Relaxed structures: CoPdNi

One point defect at a time was put into CoPdNi: Ni vacancy; Pd vacancy. The perfect cell has 27 atoms. Its lattice was held, and the atoms relaxed.

A neutral Ni vacancy in CoPdNi (P3m1), 27-atom cell, spin-polarized, relaxed in PBEsol:
{"group": "R3m", "cell": {"a": 7.777, "c": 18.596}, "sites": [["Co", "9b", 0.1088, 0.2177, 0.5619], ["Co", "9b", 0.1091, 0.5546, 0.8938], ["Co", "9b", 0.1108, 0.5554, 0.5599], ["Ni", "3a", 0, 0, 0.3282], ["Ni", "3a", 0, 0, 0.9948], ["Ni", "18c", 0.0004, 0.3346, 0.6616], ["Pd", "9b", 0.2217, 0.1108, 0.777], ["Pd", "9b", 0.222, 0.4439, 0.7778], ["Pd", "9b", 0.2222, 0.1111, 0.4448]]}

A neutral Pd vacancy in CoPdNi (P3m1), 27-atom cell, spin-polarized, relaxed in PBEsol:
{"group": "R3m", "cell": {"a": 7.777, "c": 18.596}, "sites": [["Co", "9b", 0.2188, 0.1094, 0.1156], ["Co", "9b", 0.2205, 0.4411, 0.1154], ["Co", "9b", 0.2214, 0.1107, 0.7814], ["Ni", "9b", 0.1088, 0.5544, 0.2174], ["Ni", "9b", 0.1109, 0.5555, 0.5505], ["Ni", "9b", 0.111, 0.5555, 0.8852], ["Pd", "3a", 0, 0, 0.3351], ["Pd", "3a", 0, 0, 0.6656], ["Pd", "18c", 0.0075, 0.3407, 0.6671]]}
